Relaxed structures: NaOH

In NaOH, one Na atom in 16 was replaced by Ca or Sr. All runs used one cell of 48 atoms, in which the atoms and the lattice relaxed.

NaOH (P21/m), relaxed in r2SCAN+D4:
{"group": "P2_1/m", "cell": {"a": 3.372, "b": 3.364, "c": 5.689, "beta": 106.22}, "sites": [["H", "2e", 0.0344, 0.75, 0.5867], ["Na", "2e", 0.3327, 0.75, 0.1799], ["O", "2e", 0.1446, 0.75, 0.7619]]}

Sr substituting for Na in NaOH (P21/m), 1 in 16, spin-polarized, relaxed in r2SCAN (doubtful):
48
Lattice="-5.3309 0 -6.0824 1.4375 6.8432 -5.929 1.4375 -6.8432 -5.929" pbc="T T T"
Sr -1.28 0.855 -13.659
O -3.056 -0.894 -13.46
O -3.056 2.605 -13.46
O 0.427 -0.914 -13.275
O -3.02 -4.284 -13.125
Na -1.351 -2.622 -12.94
O -1.389 0.855 -11.187
Na -3.094 -0.862 -11.11
Na -3.094 2.573 -11.11
Na 0.342 -0.883 -10.961
Na 0.342 2.593 -10.961
Na -3.077 -4.239 -10.848
Na -3.077 5.95 -10.848
O -1.388 -2.531 -10.652
O -1.388 4.242 -10.652
O 2.009 0.855 -10.494
O -1.571 -5.988 -10.185
H -1.439 0.855 -10.219
H -1.428 -2.328 -9.71
H -1.428 4.039 -9.71
H 2.105 -2.736 -9.597
H 1.695 0.855 -9.583
H -0.858 -3.984 -8.27
H 1.977 -1.063 -8.28
H 1.977 2.774 -8.28
H -0.858 5.695 -8.27
H -4.352 -0.719 -8.146
H -1.19 -0.694 -8.099
H -4.352 2.43 -8.146
H -1.19 2.405 -8.099
O -1.01 -4.219 -7.346
O -1.083 -0.866 -7.154
O -4.458 -0.848 -7.196
O -1.083 2.577 -7.154
Na -2.788 -2.51 -7.011
Na 0.673 -5.988 -6.867
Na 0.623 -2.573 -6.899
Na 0.52 0.855 -6.921
Na 0.623 4.284 -6.899
Na -2.786 0.855 -6.792
Na -1.108 -0.969 -4.907
Na -1.108 2.68 -4.907
O 0.57 -2.577 -4.608
O 0.438 0.855 -4.643
O 0.57 4.287 -4.608
H -2.172 0.855 -3.775
H 0.668 -2.396 -3.668
H 0.692 0.855 -3.712

Sr substituting for Na in NaOH (P21/m), 1 in 16, spin-polarized, relaxed in r2SCAN+D4:
48
Lattice="-5.2761 0 -5.9136 1.4814 6.8297 -5.8159 1.4814 -6.8297 -5.8159" pbc="T T T"
Sr -1.204 0.854 -13.392
O -2.968 -0.897 -13.169
O -2.968 2.605 -13.169
O 0.509 -0.913 -13.025
O -2.933 -4.272 -12.854
Na -1.26 -2.617 -12.673
O -1.274 0.854 -10.922
Na -2.988 -0.86 -10.835
Na -2.988 2.568 -10.835
Na 0.44 -0.885 -10.72
Na 0.44 2.592 -10.72
Na -2.971 -4.218 -10.587
Na -2.971 5.926 -10.587
O -1.285 -2.534 -10.377
O -1.285 4.241 -10.377
O 2.132 0.854 -10.244
O -1.455 -5.976 -9.983
H -1.337 0.854 -9.953
H 2.209 -2.748 -9.371
H -1.306 -2.283 -9.445
H 1.751 0.854 -9.358
H -1.306 3.99 -9.445
H 2.031 -1.069 -8.165
H 2.031 2.776 -8.165
H -0.854 -3.969 -8.136
H -0.854 5.676 -8.136
H -4.303 -0.706 -7.985
H -1.17 -0.654 -7.955
H -4.303 2.414 -7.985
H -1.17 2.362 -7.955
O -0.972 -4.21 -7.209
O -4.415 -0.85 -7.038
O -1.044 -0.867 -7.021
O -1.044 2.574 -7.021
Na -2.741 -2.506 -6.857
Na 0.658 -2.563 -6.788
Na 0.562 0.854 -6.795
Na 0.658 4.27 -6.788
Na 0.709 -5.976 -6.746
Na -2.743 0.854 -6.636
Na -1.054 -0.956 -4.772
Na -1.054 2.664 -4.772
O 0.62 -2.572 -4.492
O 0.504 0.854 -4.521
O 0.62 4.279 -4.492
H 0.727 -2.375 -3.555
H -2.129 0.854 -3.64
H 0.777 0.854 -3.595
